Crystal record: InGaS3 (R3c)

The starting structure is that of In2O3 (R-3c), with O replaced by S and half of the In replaced by Ga in one ordered arrangement.

Structure relaxed by PBEsol in the program GPAW. Also run on that structure: the hybrid PBE0@PBE (GPAW). Relaxed separately: the machine-learned potential PET-OMAD-S.

Computing times, on virtual CPUs of a shared server
Method | k-points | One run
PBEsol (GPAW) | 5×5×5 | 3.4 min on 2 CPUs
PBE0@PBE (GPAW) | 3×3×3 | 2.2 min on 2 CPUs
PET-OMAD-S | n/a | under 1 s on 1 CPU
One run is the wall time to compute the 10-atom cell from scratch, at fixed geometry with those k-points, plus any analysis of its bands, orbitals and charges, which differs between methods.

The PBE0@PBE k-mesh misses a band edge, which was reached by a step of 0.13 eV along the PBEsol bands. The formation energy's elemental references include the S8 molecule. In PBEsol, the valence edge lies off the points of symmetry and was only roughly located, which at times puts the hole mass 10% or more off.

data_InGaS3
_symmetry_space_group_name_H-M 'R3c'
_symmetry_Int_Tables_number 161
_cell_length_a 6.362
_cell_length_b 6.362
_cell_length_c 17.029
_cell_angle_alpha 90
_cell_angle_beta 90
_cell_angle_gamma 120
loop_
_atom_site_label
_atom_site_fract_x
_atom_site_fract_y
_atom_site_fract_z
S1 0.357 0.0476 0.0817
Ga1 0 0 0.1466
In1 0 0 0.3584

In has 6 S at 2.54 to 2.67 Å; Ga has 6 S at 2.41 to 2.57 Å.

Property | PBEsol | PBE0@PBE | PET-OMAD-S
Band gap (eV) | 0.34 | 1.94 | n/a
Formation energy (eV/atom) | −0.582 | n/a | −0.554
Volume per atom (Å³) | 19.90 | n/a | 19.91
Bulk modulus (GPa) | 87 | n/a | 79
Harmonic-mean electron mass (m_e) | 0.069 | n/a | n/a
Harmonic-mean hole mass (m_e) | 0.61 | n/a | n/a
Shear modulus (GPa) | 27 | n/a | 26
Debye temperature from elasticity (K) | 298 | n/a | 291

In PBEsol the gap is indirect; the valence edge is mainly S p; the conduction edge is mainly Ga s, S s and In s.

A sample of this composition has been made, with a cell that fits P65 (Toksumakov et al., 2022).

At 0 K, PBEsol finds no imaginary vibration at the zone centre.